Relaxed structures: LiAg2Al2

In LiAg2Al2, every Ag atom was replaced by Cu, Cd or Hg. Each began in the structure of LiAg2Al2, and the atoms and the lattice relaxed within its symmetry.

LiAg2Al2 (P4/nmm), unstable to distortion according to a learned potential, relaxed in PBEsol (VASP):
{"group": "P4/nmm", "origin": 2, "cell": {"a": 3.865, "c": 12.363}, "sites": [["Ag", "2b", 0.25, 0.75, 0.5], ["Ag", "2c", 0.25, 0.25, 0.853], ["Al", "2a", 0.25, 0.75, 0], ["Al", "2c", 0.25, 0.25, 0.6501], ["Li", "2c", 0.25, 0.25, 0.228]]}

LiCd2Al2 (P4/nmm), held on the lattice of LiAg2Al2, relaxed in PBEsol (VASP):
{"group": "P4/nmm", "origin": 2, "cell": {"a": 3.863, "c": 12.369}, "sites": [["Al", "2a", 0.25, 0.75, 0], ["Al", "2c", 0.25, 0.25, 0.6527], ["Cd", "2b", 0.25, 0.75, 0.5], ["Cd", "2c", 0.25, 0.25, 0.8508], ["Li", "2c", 0.25, 0.25, 0.2419]]}
